Crystal record: La4TeS3O4 (Cm)

La4TeS3O4 was modelled from LaSO (Cmce) by replacing 25% of the S by Te in an ordered pattern.

How was it computed?
We optimised the atoms and lattice with plane-wave PBE in VASP, keeping the symmetry. For comparison we relaxed it with the machine-learned potential MACE-MPA-0.

Computing times, on virtual CPUs of a shared server
Method | k-points | One run
PBE (VASP) | 6×6×6 | 5.1 min on 12 CPUs
MACE-MPA-0 | n/a | under 1 s on 1 CPU
One run is the wall time to compute the 12-atom cell from scratch, at fixed geometry with those k-points, plus any analysis of its bands, orbitals and charges, which differs between methods.

Spin-orbit coupling is left out of the properties listed below, though the crystal holds Te. The formation energy's elemental references include the S8 molecule.

Where are the atoms?
The crystal is monoclinic, Cm (No. 8), with a = 6.037 Å, b = 13.589 Å, c = 6.061 Å, β = 90.2°. Its sites are O 4b (0.256, 0.2511, 0.736), 4b (0.266, 0.2497, 0.238); Te 2a (0.605, 0, 0.383); S 2a (1/3, 0, 0.680), 2a (0.120, 0, 0.138), 2a (0.854, 0, 0.904); La 4b (0.003, 0.3348, 0.985), 4b (0.018, 0.1652, 0.488). La has 4 O at 2.38 to 2.49 Å.

What is known of its stability?
At 0 K, MACE-MPA-0 finds no imaginary vibration in a supercell of 24 atoms. Its PBE energy of mixing from LaSO and LaTeO in the Cmce structure is +5 meV/atom.

What does the calculation predict?
Band gap (eV): PBE gives 0.78
Formation energy (eV/atom): PBE gives −2.593, MACE-MPA-0 gives −2.694
Volume per atom (Å³): PBE gives 20.72, MACE-MPA-0 gives 20.61
Bulk modulus (GPa): MACE-MPA-0 gives 88

In PBE the gap is indirect; the valence edge is mainly S p; the conduction edge is mainly S p and Te p.